Relaxed structures: TiNbCo5Al

One point defect at a time was put into TiNbCo5Al: Nb-on-Ti antisite; Al-on-Nb antisite. The perfect cell has 32 atoms. Its lattice was held, and the atoms relaxed.

A neutral Nb-on-Ti antisite in TiNbCo5Al (Pmm2), 32-atom cell, relaxed in r2SCAN:
{"group": "Fmm2", "cell": {"a": 7.434, "b": 13.66, "c": 15.058}, "sites": [["Al", "8b", 0.25, 0.25, 0.1275], ["Al", "8d", 0.2466, 0, 0.6265], ["Co", "8b", 0.25, 0.25, 0.3744], ["Co", "8c", 0, 0.1248, 0.8731], ["Co", "8c", 0, 0.1255, 0.125], ["Co", "8c", 0, 0.126, 0.6253], ["Co", "8c", 0, 0.1261, 0.3741], ["Co", "8d", 0.2491, 0, 0.8743], ["Co", "16e", 0.2488, 0.126, 0.7532], ["Co", "16e", 0.25, 0.1249, 0.9965], ["Nb", "4a", 0, 0, 0.2586], ["Nb", "4a", 0, 0, 0.4901], ["Nb", "4a", 0, 0, 0.9914], ["Nb", "8c", 0, 0.2496, 0.9908], ["Ti", "4a", 0, 0, 0.7596], ["Ti", "8c", 0, 0.2496, 0.2597]]}

A neutral Nb-on-Ti antisite in TiNbCo5Al (Pmm2), 32-atom cell, relaxed in PBEsol:
{"group": "Fmm2", "cell": {"a": 7.388, "b": 13.649, "c": 14.99}, "sites": [["Al", "8b", 0.25, 0.25, 0.1276], ["Al", "8d", 0.2465, 0, 0.6264], ["Co", "8b", 0.25, 0.25, 0.3744], ["Co", "8c", 0, 0.1248, 0.8729], ["Co", "8c", 0, 0.1252, 0.125], ["Co", "8c", 0, 0.1259, 0.6253], ["Co", "8c", 0, 0.1261, 0.374], ["Co", "8d", 0.2493, 0, 0.8744], ["Co", "16e", 0.2486, 0.1258, 0.7532], ["Co", "16e", 0.25, 0.125, 0.4966], ["Nb", "4a", 0, 0, 0.2587], ["Nb", "4a", 0, 0, 0.49], ["Nb", "4a", 0, 0, 0.9911], ["Nb", "8c", 0, 0.2496, 0.9907], ["Ti", "4a", 0, 0, 0.7598], ["Ti", "8c", 0, 0.2493, 0.2599]]}

A neutral Al-on-Nb antisite in TiNbCo5Al (Pmm2), 32-atom cell, spin-polarized, relaxed in r2SCAN (doubtful):
{"group": "Fmm2", "cell": {"a": 7.434, "b": 13.66, "c": 15.058}, "sites": [["Al", "4a", 0, 0, 0.9942], ["Al", "8b", 0.25, 0.25, 0.1264], ["Al", "8d", 0.2449, 0, 0.1256], ["Co", "8b", 0.25, 0.25, 0.375], ["Co", "8c", 0, 0.1225, 0.8753], ["Co", "8c", 0, 0.1236, 0.6253], ["Co", "8c", 0, 0.1245, 0.3731], ["Co", "8c", 0, 0.1249, 0.1253], ["Co", "8d", 0.246, 0, 0.873], ["Co", "16e", 0.2482, 0.1214, 0.9943], ["Co", "16e", 0.2496, 0.1253, 0.7553], ["Nb", "4a", 0, 0, 0.4908], ["Nb", "8c", 0, 0.2485, 0.4911], ["Ti", "4a", 0, 0, 0.2595], ["Ti", "4a", 0, 0, 0.7576], ["Ti", "8c", 0, 0.2494, 0.7597]]}

A neutral Al-on-Nb antisite in TiNbCo5Al (Pmm2), 32-atom cell, spin-polarized, relaxed in PBEsol:
{"group": "Fmm2", "cell": {"a": 7.388, "b": 13.649, "c": 14.99}, "sites": [["Al", "4a", 0, 0, 0.9915], ["Al", "8b", 0.25, 0.25, 0.1272], ["Al", "8d", 0.2445, 0, 0.1262], ["Co", "8b", 0.25, 0.25, 0.3748], ["Co", "8c", 0, 0.1224, 0.6254], ["Co", "8c", 0, 0.1233, 0.874], ["Co", "8c", 0, 0.1251, 0.1252], ["Co", "8c", 0, 0.1253, 0.3725], ["Co", "8d", 0.2489, 0, 0.8735], ["Co", "16e", 0.2478, 0.1223, 0.9962], ["Co", "16e", 0.2496, 0.1251, 0.7538], ["Nb", "4a", 0, 0, 0.4902], ["Nb", "8c", 0, 0.2479, 0.4906], ["Ti", "4a", 0, 0, 0.2613], ["Ti", "4a", 0, 0, 0.7584], ["Ti", "8c", 0, 0.2491, 0.7597]]}
